Crystal record: GaAl5N5P (P3m1)

The starting structure is that of AlN (P6_3mc), with 1/6 of the N replaced by P and 1/6 of the Al replaced by Ga in one ordered arrangement.

LDA: plane-wave DFT (VASP), gave the structure
PET-OMAD-S: machine-learned potential, relaxed for itself
PBE: plane-wave DFT (GPAW), relaxed for itself

Computing times, on virtual CPUs of a shared server
Method | k-points | One run
LDA (VASP) | 12×12×2 | not given
PBE (GPAW) | 12×12×2 | 2.7 min on 4 CPUs
r2SCAN (GPAW) | 12×12×2 | 12 min on 2 CPUs
HSE03 (VASP) | 7×7×1 | not given
PET-OMAD-S | n/a | under 1 s on 1 CPU
One run is the wall time to compute the 12-atom cell from scratch, at fixed geometry with those k-points, plus any analysis of its bands, orbitals and charges, which differs between methods.

The density of states is a broadened average over interpolated bands, and can be 20% or more from the value at the Fermi level itself. The formation energy's elemental references include orthorhombic P.

Trigonal, P3m1 (No. 156), with a = 3.190 Å, c = 15.745 Å
N 1b (1/3, 2/3, 0.2819), 1a (0, 0, 0.1274), 1a (0, 0, 0.4365), 1b (1/3, 2/3, 0.9728), 1a (0, 0, 0.8191)
Al 1b (1/3, 2/3, 0.1615), 1a (0, 0, 0.3159), 1b (1/3, 2/3, 0.4703), 1b (1/3, 2/3, 0.8523), 1a (0, 0, 0.0071)
P 1b (1/3, 2/3, 0.6201)
Ga 1a (0, 0, 0.6951)

At 0 K, PET-OMAD-S finds no imaginary vibration in a supercell of 48 atoms.

Formation energy (eV/atom): LDA gives −1.314, PET-OMAD-S gives −1.130, PBE gives −0.970
Volume per atom (Å³): LDA gives 11.56, PET-OMAD-S gives 11.77, PBE gives 12.16
Bulk modulus (GPa): PET-OMAD-S gives 162
Density of states within 0.4 eV of E_F (states/eV per atom): LDA gives 0.08, PBE gives 0.09

It has no band gap in LDA.